Crystal record: AcCuF6 (R-3m)

The starting structure is a calculated one from the Open Quantum Materials Database.

Method
VASP relaxed the cell in HSE06, with PBE PAW potentials (F, Cu, Ac), a 520 eV cutoff, Gaussian smearing of 0.02 eV, 25% exact exchange screened at 0.2 1/Å, Pulay mixing, and energies, forces and stresses corrected to twice the k-points along each axis by r2SCAN's change. A copy was also relaxed with r2SCAN (VASP).

Computing times, on virtual CPUs of a shared Intel Xeon server
Method | k-points | One run
HSE06 (VASP) | 3×3×3 | 5.2 min on 12 CPUs
r2SCAN (VASP) | 6×6×6 | 2.2 min on 6 CPUs
HSE12 (VASP) | 3×3×3 | 4.7 min on 8 CPUs
One run is the wall time to compute the 8-atom cell from scratch, at fixed geometry with those k-points, plus any analysis of its bands, orbitals and charges, which differs between methods. Semilocal runs correct the energies, forces and stresses of HSE06 (VASP) for a coarse k-mesh, and a single run's time leaves them out.

Spin-orbit coupling is left out of the properties listed below, though the crystal holds Ac. The HSE06 k-mesh is coarse, which can put its gap about 0.1 eV off. Bulk AcCuF6 was computed with parallel spins. At its relaxed geometry under PBEsol, one antiparallel start ends within 15 meV per magnetic atom, so the true order is left open.

Structure
The crystal is trigonal (R-3m). Its primitive cell in JSON:
{"lattice_angstrom": [[3.5804, 2.0671, 2.2949], [-3.5804, 2.0671, 2.2949], [0.0, -4.1342, 2.2949]], "species": ["F", "F", "F", "F", "F", "F", "Cu", "Ac"], "fractional": [[0.2888, 0.934, 0.2888], [0.7112, 0.066, 0.7112], [0.2888, 0.2888, 0.934], [0.7112, 0.7112, 0.066], [0.934, 0.2888, 0.2888], [0.066, 0.7112, 0.7112], [0.0, 0.0, 0.0], [0.5, 0.5, 0.5]]}

Properties
Band gap (eV): HSE06 gives 3.50, r2SCAN gives 1.55
Formation energy (eV/atom): HSE06 gives −2.947, r2SCAN gives −3.134
Spin moment per atom (μB): HSE06 gives 0.25, r2SCAN gives 0.25
Volume per atom (Å³): HSE06 gives 12.74, r2SCAN gives 12.66

In HSE06 the valence edge is mainly F p; the conduction edge is mainly Cu d and F p. PBEsol in the program VASP disagrees on the band gap, giving 0.54 eV.

Stability
At 0 K, PBEsol in the program VASP finds it unstable, with imaginary vibration at the zone centre (down to 56i cm⁻¹).